Trigonal Mo3RuPt2Si3 from first principles

This crystal was built from Mo3RuNi2Si3 (P3m1; itself made from NiSi2 by substitution) by replacing Ni by Pt.

The geometry is from PBE (VASP, 450 eV cutoff) under symmetry constraints. Single-point runs followed with LAK (VASP). Values from the machine-learned potential PET-OMat-S follow a separate relaxation.

Computing times, on virtual CPUs of a shared server
Method | k-points | One run
PBE (VASP) | 9×9×3 | 2.8 min on 1 CPU
LAK (VASP) | 9×9×3 | 6 min on 4 CPUs
PET-OMat-S | n/a | under 1 s on 1 CPU
One run is the wall time to compute the 9-atom cell from scratch, at fixed geometry with those k-points, plus any analysis of its bands, orbitals and charges, which differs between methods.

The density of states is a broadened average over interpolated bands, and can be 20% or more from the value at the Fermi level itself.

Trigonal, P3m1 (No. 156), with a = 4.042 Å, c = 10.725 Å
Si 1b (1/3, 2/3, 0.5670), 1a (0, 0, 0.2550), 1b (1/3, 2/3, 0.0997)
Pt 1a (0, 0, 0.0250), 1c (2/3, 1/3, 0.6469)
Mo 1c (2/3, 1/3, 0.9055), 1a (0, 0, 0.7649), 1c (2/3, 1/3, 0.4052)
Ru 1b (1/3, 2/3, 0.3309)

Property | Method and value
Formation energy (eV/atom) | PBE gives −0.144, PET-OMat-S gives −0.121
Volume per atom (Å³) | PBE gives 16.86, PET-OMat-S gives 16.87
Bulk modulus (GPa) | PET-OMat-S gives 192
Density of states at E_F (states/eV per atom) | PBE gives 0.38, LAK gives 0.28

It has no band gap in PBE.

At 0 K, PET-OMat-S finds no imaginary vibration in a supercell of 36 atoms.